Crystal record: Cu4CdCaSn2S8 (P-42m)

This crystal was derived from Cu4CdZnSn2S8 (P-42m) by replacing Zn by Ca.

Method
The geometry is from PBEsol (Quantum ESPRESSO, 60 Ry cutoff) under symmetry constraints. Single-point runs followed with the hybrid r2SCANh (VASP). Values from the machine-learned potential PET-OMat-S follow a separate relaxation.

Computing times, on virtual CPUs of a shared server
Method | k-points | One run
PBEsol (Quantum ESPRESSO) | 4×4×2 | 4.6 min on 8 CPUs
r2SCANh (VASP) | 3×3×1 | not given
PET-OMat-S | n/a | under 1 s on 1 CPU
One run is the wall time to compute the 16-atom cell from scratch, at fixed geometry with those k-points, plus any analysis of its bands, orbitals and charges, which differs between methods.

The formation energy's elemental references include the S8 molecule.

Structure
The crystal is tetragonal (P-42m). Its primitive cell in POSCAR format:
Cu4CdCaSn2S8
1.0
-5.6435 0 0
0 -5.6435 0
0 0 10.6488
S Cu Ca Cd Sn
8 4 1 1 2
Direct
0.2582 0.7418 0.1405
0.768 0.232 0.6481
0.7418 0.2582 0.1405
0.232 0.768 0.6481
0.768 0.768 0.3519
0.2582 0.2582 0.8595
0.232 0.232 0.3519
0.7418 0.7418 0.8595
0 0.5 0.2482
0.5 0 0.7518
0.5 0 0.2482
0 0.5 0.7518
0.5 0.5 0.5
0 0 0
0.5 0.5 0
0 0 0.5

Ca has 4 S at 2.66 Å; Cd has 4 S at 2.55 Å; Cu has 4 S at 2.29 to 2.30 Å.

Properties
Property | PBEsol | r2SCANh | PET-OMat-S
Band gap (eV) | 0.19 | 1.20 | n/a
Formation energy (eV/atom) | −0.590 | n/a | −0.569
Volume per atom (Å³) | 21.20 | n/a | 22.19
Bulk modulus (GPa) | n/a | n/a | 60

The PBEsol gap is so narrow that the bands may be crossed or inverted.

Stability
At 0 K, PET-OMat-S finds no imaginary vibration in a supercell of 64 atoms.